Relaxed structures: SrAg2GeS2Se2

Biaxial strain was applied to SrAg2GeS2Se2 in the (010) plane. Positive strain is tensile. Indices refer to the conventional cell of the ordered crystal (P1). The atoms and the rest of the lattice relaxed, so that the only stress is the imposed one.

SrAg2GeS2Se2 (P1), relaxed in r2SCAN (VASP) (doubtful: the result may have an error that comes from the set-up or the analysis):
16
Lattice="-6.9361 0.0097 -0.0008 0.0676 -0.0077 7.1175 -0.0202 7.848 0.0064" pbc="T T T"
Ag -3.426 2.375 0.046
Ag -3.415 5.397 0.024
Sr -6.888 7.832 0.081
S -1.258 5.27 1.304
Se -5.574 2.688 1.422
S -2.101 1.268 2.185
S -4.675 6.529 2.221
Sr -3.343 3.95 3.501
Ge -3.391 7.834 3.49
Ag -0.018 1.416 3.552
Ag -6.741 6.282 3.555
Se -4.725 1.313 4.888
Se -2.002 6.526 4.889
Se -1.231 2.652 5.745
S -5.495 5.298 5.854
Ge -6.818 4.033 7.115

SrAg2GeS2Se2 (P1), relaxed in PBEsol (VASP) (doubtful: the result may have an error that comes from the set-up or the analysis):
16
Lattice="-6.8691 0.003 -0.001 0.0672 -0.0129 6.9558 -0.0125 7.7832 0.0004" pbc="T T T"
Ag -3.375 5.319 0.018
Ag -3.402 2.345 0.062
Sr -6.803 7.767 0.081
S -1.251 5.252 1.294
Se -5.519 2.653 1.438
S -2.062 1.262 2.091
S -4.637 6.459 2.123
Sr -3.304 3.928 3.42
Ge -3.348 7.765 3.394
Ag -0.034 1.37 3.487
Ag -6.66 6.218 3.468
Se -4.687 1.323 4.798
Se -1.957 6.46 4.805
Se -1.244 2.615 5.585
S -5.413 5.255 5.678
Ge -6.745 3.993 6.943

SrAg2GeS2Se2 (P1), relaxed in HSE06 (VASP) (doubtful: the result may have an error that comes from the set-up or the analysis):
16
Lattice="-6.9358 0.0218 0.015 0.0514 0.003 7.1993 -0.0339 7.8441 0.0185" pbc="T T T"
Ag -3.446 2.267 0.035
Ge -6.899 4.053 0.033
Sr -6.915 7.839 0.115
S -1.274 5.26 1.321
Se -5.579 2.692 1.43
S -2.115 1.268 2.231
S -4.69 6.53 2.294
Sr -3.326 3.946 3.511
Ge -3.413 7.836 3.549
Ag -0.037 1.542 3.604
Ag -6.739 6.251 3.657
Se -4.725 1.328 4.925
Se -2.026 6.526 4.931
Se -1.247 2.662 5.846
S -5.542 5.339 5.992
Ag -3.361 5.473 7.218

SrAg2GeS2Se2 (P1), -1% biaxial strain in the (010) plane, relaxed in r2SCAN (VASP) (doubtful: the result may have an error that comes from the set-up or the analysis):
16
Lattice="-6.8671 0.0093 0.0031 0.0629 -0.0046 7.2298 -0.0196 7.7685 0.0096" pbc="T T T"
Ag -3.393 2.329 0.048
Ag -3.38 5.343 0.023
Sr -6.823 7.759 0.092
S -1.258 5.223 1.316
Se -5.516 2.65 1.44
S -2.077 1.265 2.231
S -4.637 6.456 2.273
Sr -3.302 3.905 3.542
Ag -0.021 1.426 3.613
Ag -6.672 6.222 3.624
Ge -3.359 7.754 3.55
Se -4.678 1.314 4.958
Se -1.98 6.448 4.956
Se -1.224 2.616 5.849
S -5.443 5.263 5.971
Ge -6.755 3.994 7.236

SrAg2GeS2Se2 (P1), -1% biaxial strain in the (010) plane, relaxed in PBEsol (VASP) (doubtful: the result may have an error that comes from the set-up or the analysis):
16
Lattice="-6.8 0.0024 0.0026 0.0628 -0.0102 7.0655 -0.0117 7.7045 0.0033" pbc="T T T"
Ag -3.34 5.26 0.015
Ag -3.368 2.29 0.065
Sr -6.737 7.696 0.091
S -1.251 5.208 1.307
Se -5.463 2.621 1.457
S -2.041 1.258 2.136
S -4.596 6.383 2.172
Ag -0.037 1.383 3.546
Sr -3.26 3.881 3.46
Ag -6.593 6.156 3.528
Ge -3.317 7.686 3.455
Se -4.64 1.323 4.87
Se -1.933 6.383 4.873
Se -1.235 2.581 5.686
S -5.361 5.223 5.788
Ge -6.682 3.959 7.06

SrAg2GeS2Se2 (P1), -1% biaxial strain in the (010) plane, relaxed in HSE06 (VASP) (doubtful: the result may have an error that comes from the set-up or the analysis):
16
Lattice="-6.8667 0.0214 0.0237 0.0414 0.0121 7.3282 -0.0333 7.7635 0.0278" pbc="T T T"
Ag -3.424 2.239 0.022
Ge -6.834 4.012 0.057
Sr -6.854 7.765 0.151
S -1.28 5.209 1.344
Se -5.517 2.653 1.456
S -2.091 1.263 2.283
S -4.66 6.456 2.364
Sr -3.273 3.902 3.541
Ge -3.386 7.76 3.623
Ag -0.049 1.537 3.679
Ag -6.66 6.199 3.769
Se -4.68 1.341 4.999
Se -2.01 6.447 5.013
Se -1.24 2.626 5.973
S -5.502 5.32 6.146
Ag -3.329 5.417 7.338

SrAg2GeS2Se2 (P1), -2% biaxial strain in the (010) plane, relaxed in r2SCAN (VASP) (doubtful: the result may have an error that comes from the set-up or the analysis):
16
Lattice="-6.7977 0.0092 0.0094 0.0556 -0.0004 7.3476 -0.0194 7.6901 0.0138" pbc="T T T"
Ag -3.348 5.282 0.023
Ag -3.355 2.27 0.068
Sr -6.755 7.688 0.103
S -1.257 5.181 1.328
Se -5.462 2.615 1.462
S -2.049 1.258 2.281
S -4.6 6.388 2.328
Sr -3.26 3.865 3.582
Ge -3.33 7.682 3.616
Ag -0.026 1.43 3.689
Ag -6.612 6.153 3.687
Se -4.628 1.324 5.033
Se -1.962 6.375 5.03
Se -1.223 2.586 5.96
S -5.395 5.23 6.089
Ge -6.694 3.962 7.362

SrAg2GeS2Se2 (P1), -2% biaxial strain in the (010) plane, relaxed in PBEsol (VASP) (doubtful: the result may have an error that comes from the set-up or the analysis):
16
Lattice="-6.7313 0.0024 0.0057 0.0589 -0.0084 7.1799 -0.0116 7.6267 0.005" pbc="T T T"
Ag -3.312 5.223 0.022
Ag -3.326 2.257 0.076
Sr -6.67 7.625 0.094
S -1.245 5.165 1.316
Se -5.405 2.586 1.47
S -2.015 1.257 2.189
S -4.555 6.312 2.223
Sr -3.228 3.838 3.512
Ge -3.287 7.61 3.517
Ag -0.033 1.374 3.605
Ag -6.532 6.073 3.584
Se -4.594 1.324 4.946
Se -1.913 6.308 4.943
Se -1.228 2.544 5.788
S -5.309 5.185 5.895
Ge -6.619 3.921 7.177

SrAg2GeS2Se2 (P1), -2% biaxial strain in the (010) plane, relaxed in HSE06 (VASP) (doubtful: the result may have an error that comes from the set-up or the analysis):
16
Lattice="-6.7974 0.0211 0.0264 0.0375 0.0126 7.4695 -0.0329 7.6851 0.0278" pbc="T T T"
Ag -3.361 2.225 0.066
Ge -6.762 3.972 0.05
Sr -6.781 7.692 0.134
S -1.273 5.173 1.34
Se -5.462 2.613 1.467
S -2.062 1.268 2.36
S -4.615 6.384 2.429
Sr -3.256 3.861 3.619
Ge -3.353 7.685 3.704
Ag -0.037 1.503 3.758
Ag -6.627 6.155 3.789
Se -4.631 1.345 5.093
Se -1.986 6.368 5.097
Se -1.235 2.592 6.1
S -5.445 5.276 6.268
Ag -3.314 5.329 7.494

SrAg2GeS2Se2 (P1), -3% biaxial strain in the (010) plane, relaxed in r2SCAN (VASP) (doubtful: the result may have an error that comes from the set-up or the analysis):
16
Lattice="-6.7284 0.0091 0.0158 0.0484 0.005 7.4749 -0.0192 7.6116 0.0195" pbc="T T T"
Ge -6.682 3.921 0.026
Ag -3.316 5.239 0.028
Ag -3.314 2.226 0.08
Sr -6.691 7.612 0.116
S -1.254 5.133 1.345
Se -5.4 2.576 1.481
S -2.023 1.25 2.338
S -4.563 6.319 2.392
Sr -3.22 3.823 3.625
Ge -3.302 7.607 3.693
Ag -0.027 1.443 3.757
Ag -6.552 6.087 3.758
Se -4.583 1.332 5.115
Se -1.944 6.296 5.111
Se -1.219 2.553 6.079
S -5.348 5.199 6.222

SrAg2GeS2Se2 (P1), -3% biaxial strain in the (010) plane, relaxed in PBEsol (VASP) (doubtful: the result may have an error that comes from the set-up or the analysis):
16
Lattice="-6.6626 0.0024 0.0141 0.0494 -0.0012 7.2989 -0.0115 7.5489 0.0127" pbc="T T T"
Ag -3.278 5.171 0.023
Ag -3.286 2.203 0.093
Sr -6.611 7.546 0.111
S -1.246 5.113 1.338
Se -5.349 2.547 1.492
S -1.989 1.244 2.239
S -4.521 6.243 2.284
Sr -3.181 3.793 3.543
Ge -3.261 7.534 3.593
Ag -0.034 1.408 3.674
Ag -6.473 6.028 3.657
Se -4.545 1.331 5.03
Se -1.897 6.23 5.023
Se -1.229 2.516 5.898
S -5.268 5.158 6.023
Ge -6.562 3.888 7.309

SrAg2GeS2Se2 (P1), -3% biaxial strain in the (010) plane, other dimensions held, relaxed in r2SCAN (VASP) (doubtful: the result may have an error that comes from the set-up or the analysis):
16
Lattice="-6.7284 0.0091 -0.0009 0.0657 -0.0064 7.1182 -0.0192 7.6116 0.0072" pbc="T T T"
Ag -3.316 5.253 0.023
Sr -6.655 0.011 0.073
Ag -3.325 2.245 0.065
S -1.227 5.135 1.329
Se -5.408 2.612 1.461
S -2.023 1.251 2.163
S -4.546 6.342 2.185
Sr -3.236 3.847 3.5
Ag -6.55 5.986 3.531
Ge -3.291 7.61 3.49
Ag -0.019 1.34 3.57
Se -4.581 1.306 4.915
Se -1.93 6.34 4.92
Se -1.209 2.574 5.725
S -5.321 5.157 5.816
Ge -6.61 3.92 7.112

SrAg2GeS2Se2 (P1), -3% biaxial strain in the (010) plane, other dimensions held, relaxed in PBEsol (VASP) (doubtful: the result may have an error that comes from the set-up or the analysis):
16
Lattice="-6.6626 0.0024 -0.0006 0.0648 -0.012 6.9568 -0.0115 7.5489 0.001" pbc="T T T"
Sr -6.57 0.015 0.079
Ag -3.318 2.253 0.102
S -1.219 5.125 1.309
Se -5.374 2.578 1.503
S -1.971 1.255 2.074
S -4.499 6.276 2.08
Ge -3.238 0.008 3.389
Sr -3.177 3.837 3.402
Ag -6.471 5.873 3.422
Ag -0.045 1.215 3.547
Se -4.534 1.343 4.821
Se -1.879 6.291 4.833
Se -1.237 2.535 5.573
S -5.253 5.115 5.628
Ge -6.536 3.873 6.94
Ag -3.214 5.175 6.954

SrAg2GeS2Se2 (P1), -3% biaxial strain in the (010) plane, other dimensions held, relaxed in HSE06 (VASP) (doubtful: the result may have an error that comes from the set-up or the analysis):
16
Lattice="-6.728 0.0209 0.0152 0.0486 0.0034 7.2011 -0.0326 7.6066 0.018" pbc="T T T"
Ge -6.686 3.938 0.026
Ag -3.313 5.326 0.03
Ag -3.338 2.14 0.056
Sr -6.698 7.626 0.108
S -1.235 5.124 1.347
Se -5.404 2.615 1.462
S -2.038 1.25 2.212
S -4.564 6.337 2.256
Sr -3.238 3.841 3.531
Ge -3.314 7.607 3.549
Ag -0.037 1.48 3.615
Ag -6.558 5.967 3.618
Se -4.589 1.31 4.956
Se -1.953 6.336 4.964
Se -1.228 2.583 5.826
S -5.36 5.187 5.945
